Computed properties of Ga2Al2As3Bi (Pm)

The starting structure is that of GaAs (F-43m), with 1/2 of the Ga replaced by Al and 1/4 of the As replaced by Bi in one ordered arrangement.

Structure relaxed by PBE in the program GPAW. Relaxed separately: the machine-learned potential PET-OMat-S.

Computing times, on virtual CPUs of a shared server
Method | k-points | One run
PBE (GPAW) | 4×6×4 | 89 s on 2 CPUs
PET-OMat-S | n/a | under 1 s on 1 CPU
One run is the wall time to compute the 8-atom cell from scratch, at fixed geometry with those k-points, plus any analysis of its bands, orbitals and charges, which differs between methods.

Method | Formation energy (eV/atom) | Bulk modulus (GPa)
PBE | −0.242 | 55
PET-OMat-S | −0.223 | 53

At 0 K, PBE finds no imaginary vibration at the zone centre.

The crystal is monoclinic, Pm (No. 6), with a = 7.253 Å, b = 4.188 Å, c = 7.275 Å, β = 109.5°. Its sites are Al 1a (0.513, 0, 0.483), 1b (0.507, 1/2, 0.021); Ga 1a (0.996, 0, 0.000), 1b (0.985, 1/2, 0.495); As 1a (0.374, 0, 0.123), 1a (0.874, 0, 0.624), 1b (0.873, 1/2, 0.126); Bi 1b (0.378, 1/2, 0.628).